Relaxed structures: TiSi5C6

In TiSi5C6, every Ti atom was replaced by Zr, Hf or Ta. Each began in the structure of TiSi5C6, and the atoms and the lattice relaxed within its symmetry.

TiSi5C6 (R3), relaxed in PBE (VASP):
{"group": "R3", "cell": {"a": 5.466, "c": 15.207}, "sites": [["C", "3a", 0, 0, 0.1246], ["C", "3a", 0, 0, 0.4627], ["C", "3a", 0, 0, 0.7944], ["C", "9b", 0.0257, 0.6908, 0.9578], ["Si", "3a", 0, 0, 0.335], ["Si", "3a", 0, 0, 0.9994], ["Si", "9b", 0.0063, 0.6714, 0.8333], ["Ti", "3a", 0, 0, 0.6605]]}
